Crystal record: CsRb2MgI5 (Immm)

This crystal was built from CsRb2MgBr5 (Immm) by replacing Br by I.

Method
Structure relaxed by r2SCAN in our DFT code. Also run on that structure: the hybrid HSE06 (VASP). Relaxed separately: PBEsol (our DFT code).

Computing times, on virtual CPUs of a shared AMD EPYC server
Method | k-points | One run
r2SCAN (our DFT code) | 5×5×5 | 98 s on 1 CPU
PBEsol (our DFT code) | 5×5×5 | 56 s on 1 CPU
r2SCAN+D3(BJ)-ATM (our DFT code) | 5×5×5 | 44 s on 1 CPU
TASK (GPAW) | 5×5×5 | not given
PBE0 (VASP) | 3×3×3 | not given
HSE06 (VASP) | 3×3×3 | not given
HSE06+BSE (VASP) | 4×4×4 | not given
One run is the wall time to compute the 9-atom cell from scratch, at fixed geometry with those k-points, plus any analysis of its bands, orbitals and charges, which differs between methods. The time of a method with +BSE in its name includes its semilocal bands and screening, but not the run whose gap it borrows.

Spin-orbit coupling is left out of the properties listed below, though the crystal holds I. The formation energy's elemental references include the I2 molecule.

Structure
The crystal is orthorhombic (Immm). Its primitive cell in fractional coordinates:
a, b, c = 5.727, 8.558, 10.048 Å; α, β, γ = 115.2°, 106.56°, 90°
Mg 0.5 0.5 0
I 0 0.5 0
I 0.6229 0.8663 0.2459
I 0.3771 0.1337 0.7541
I 0.6229 0.3795 0.2459
I 0.3771 0.6205 0.7541
Rb 0.2071 0.7071 0.4141
Rb 0.7929 0.2929 0.5859
Cs 0 0 0

Rb has 7 I at 3.57 to 3.83 Å; Mg has 6 I at 2.86 to 2.97 Å.

Properties
Property | r2SCAN | HSE06 | PBEsol
Band gap (eV) | 3.65 | 3.95 | 3.00
Formation energy (eV/atom) | −1.695 | n/a | −1.528
Volume per atom (Å³) | 46.99 | n/a | 44.88
Mean static permittivity | 7.8 | n/a | 8.9
Bulk modulus (GPa) | n/a | n/a | 13
Harmonic-mean electron mass (m_e) | 0.432 | n/a | 0.383

In r2SCAN the gap is nearly direct; the valence edge is mainly I p. TASK in the program GPAW disagrees on the harmonic-mean electron mass, giving 0.761 m_e. Excitons were added by the Bethe-Salpeter equation (HSE06+BSE, in VASP), on PBEsol bands moved rigidly to the gap of HSE06. In tests, such excitons' binding energies lay up to 35% above those of published calculations. The ions are held still. In a polar crystal their screening weakens the real binding, at times severalfold if it is well under 1 eV. The equation's k-mesh and limited bands can put its refractive index 5% off, or 10% near the absorption edge. HSE06's gap is often 1 to 3 eV too narrow in a wide-gap crystal, and about 1 eV in a thin film, which puts the excitons too low by as much, and an index up to 15% too high. In HSE06+BSE, the lowest direct exciton's binding energy is 0.72 eV and the mean refractive index at 589 nm is 2.03. The binding energy counts from the smallest direct gap, and that exciton is dark or weak.

Stability
At 0 K, r2SCAN finds no imaginary vibration at the zone centre, though the machine-learned potential PET-OMat-S finds a vibration that is very soft or unstable.